Relaxed structures: Pt5Ag3

In Pt5Ag3, a fraction x of the Pt atoms was replaced by Pd. Every composition used one cell of 8 atoms with 5 of these sites, and the atoms and the lattice relaxed.

Pt5Ag3 (Amm2), relaxed in HISS:
{"group": "Amm2", "cell": {"a": 2.752, "b": 16.216, "c": 5.65}, "sites": [["Ag", "2a", 0, 0, 0.4834], ["Ag", "4e", 0.5, 0.1229, 0.7281], ["Pt", "2a", 0, 0, 0.0044], ["Pt", "4d", 0, 0.2466, 0.4664], ["Pt", "4e", 0.5, 0.1297, 0.217]]}

PdPt4Ag3 (Amm2), relaxed in PBEsol:
{"group": "Amm2", "cell": {"a": 2.763, "b": 15.954, "c": 5.604}, "sites": [["Ag", "2a", 0, 0, 0.4736], ["Ag", "4e", 0.5, 0.122, 0.7276], ["Pd", "2a", 0, 0, 0.9926], ["Pt", "4d", 0, 0.2487, 0.473], ["Pt", "4e", 0.5, 0.1297, 0.2217]]}

Pd3Pt2Ag3 (Amm2), relaxed in PBEsol:
{"group": "Amm2", "cell": {"a": 2.764, "b": 15.774, "c": 5.624}, "sites": [["Ag", "2a", 0, 0, 0.4755], ["Ag", "4e", 0.5, 0.1241, 0.7276], ["Pd", "2a", 0, 0, 0.992], ["Pd", "4d", 0, 0.2486, 0.4729], ["Pt", "4e", 0.5, 0.1293, 0.2211]]}

Pd3Pt2Ag3 (Amm2), relaxed in HISS:
{"group": "Amm2", "cell": {"a": 2.782, "b": 15.832, "c": 5.728}, "sites": [["Ag", "2a", 0, 0, 0.4722], ["Ag", "4e", 0.5, 0.1241, 0.7296], ["Pd", "2a", 0, 0, 0.9953], ["Pd", "4d", 0, 0.2475, 0.4715], ["Pt", "4e", 0.5, 0.1308, 0.2204]]}

Pd4PtAg3 (Pm), relaxed in PBEsol:
{"group": "Pm", "cell": {"a": 5.563, "b": 2.764, "c": 8.4, "beta": 108.75}, "sites": [["Ag", "1a", 0.5268, 0, 0.9988], ["Ag", "1b", 0.1509, 0.5, 0.7521], ["Ag", "1b", 0.3927, 0.5, 0.2481], ["Pd", "1a", 0.0153, 0, 0.0017], ["Pd", "1a", 0.2761, 0, 0.502], ["Pd", "1b", 0.6534, 0.5, 0.7438], ["Pd", "1b", 0.9003, 0.5, 0.2559], ["Pt", "1a", 0.7739, 0, 0.4976]]}

Pd5Ag3 (Amm2), relaxed in r2SCAN:
{"group": "Amm2", "cell": {"a": 2.799, "b": 15.978, "c": 5.618}, "sites": [["Ag", "2a", 0, 0, 0.4728], ["Ag", "4e", 0.5, 0.125, 0.7287], ["Pd", "2a", 0, 0, 0.9845], ["Pd", "4d", 0, 0.2488, 0.475], ["Pd", "4e", 0.5, 0.1276, 0.2231]]}

Pd5Ag3 (Amm2), relaxed in PBEsol:
{"group": "Amm2", "cell": {"a": 2.772, "b": 15.796, "c": 5.574}, "sites": [["Ag", "2a", 0, 0, 0.4735], ["Ag", "4e", 0.5, 0.1249, 0.7283], ["Pd", "2a", 0, 0, 0.9854], ["Pd", "4d", 0, 0.2489, 0.4748], ["Pd", "4e", 0.5, 0.1277, 0.2228]]}
